Relaxed structures: ScCd3

The outermost plane of Cd on both faces of a (0001) film of ScCd3 was replaced by Mg, Zn or Ag. The film has 16 atoms in its cell. They relaxed, at the in-plane lattice that an earlier step gave it.

A (0001) film of ScCd3, about 10 Å thick, relaxed in PBEsol (VASP):
16
Lattice="6.2809 0 0 -3.1404 5.4394 0 0 0 20.1928" pbc="T T F"
Cd 1.502 0.867 6.402
Cd 4.779 0.867 6.402
Cd 3.14 3.705 6.402
Sc 0 3.626 6.535
Sc 3.14 1.813 8.774
Cd 0 1.822 8.917
Cd -1.563 4.529 8.917
Cd 1.563 4.529 8.917
Cd 1.578 0.911 11.276
Cd 4.703 0.911 11.276
Cd 3.14 3.618 11.276
Sc 0 3.626 11.418
Sc 3.14 1.813 13.658
Cd 0 1.734 13.79
Cd -1.639 4.572 13.79
Cd 1.639 4.572 13.79

A (0001) film of ScCd3, about 10 Å thick, with Mg for the outermost Cd, relaxed in PBEsol (VASP):
16
Lattice="6.2809 0 0 -3.1404 5.4394 0 0 0 20.3745" pbc="T T F"
Mg 1.527 0.882 6.427
Mg 4.754 0.882 6.427
Mg 3.14 3.676 6.427
Sc 0 3.626 6.695
Cd 0 1.777 8.96
Sc 3.14 1.813 8.975
Cd -1.602 4.551 8.96
Cd 1.602 4.551 8.96
Cd 1.539 0.888 11.415
Cd 4.742 0.888 11.415
Sc 0 3.626 11.399
Cd 3.14 3.663 11.415
Sc 3.14 1.813 13.68
Mg 0 1.763 13.947
Mg -1.614 4.558 13.947
Mg 1.614 4.558 13.947

A (0001) film of ScCd3, about 10 Å thick, with Zn for the outermost Cd, relaxed in PBEsol (VASP):
16
Lattice="6.2809 0 0 -3.1404 5.4394 0 0 0 20.3745" pbc="T T F"
Zn 1.331 0.768 6.719
Zn 4.95 0.768 6.719
Sc 0 3.626 6.681
Zn 3.14 3.903 6.719
Sc 3.14 1.813 8.724
Cd 0 1.842 9.037
Cd -1.545 4.518 9.037
Cd 1.545 4.518 9.037
Cd 1.595 0.921 11.337
Cd 4.686 0.921 11.337
Cd 3.14 3.598 11.337
Sc 0 3.626 11.65
Zn 0 1.536 13.656
Sc 3.14 1.813 13.694
Zn -1.81 4.671 13.656
Zn 1.81 4.671 13.656

A (0001) film of ScCd3, about 10 Å thick, with Ag for the outermost Cd, relaxed in PBEsol (VASP):
16
Lattice="6.2809 0 0 -3.1404 5.4394 0 0 0 20.3745" pbc="T T F"
Ag 1.612 0.931 6.723
Ag 4.669 0.931 6.723
Sc 0 3.626 6.671
Ag 3.14 3.578 6.723
Sc 3.14 1.813 8.909
Cd 0 1.803 8.98
Cd -1.579 4.538 8.98
Cd 1.579 4.538 8.98
Cd 1.561 0.901 11.394
Cd 4.719 0.901 11.394
Cd 3.14 3.636 11.394
Sc 0 3.626 11.466
Sc 3.14 1.813 13.704
Ag 0 1.861 13.651
Ag -1.528 4.509 13.651
Ag 1.528 4.509 13.651
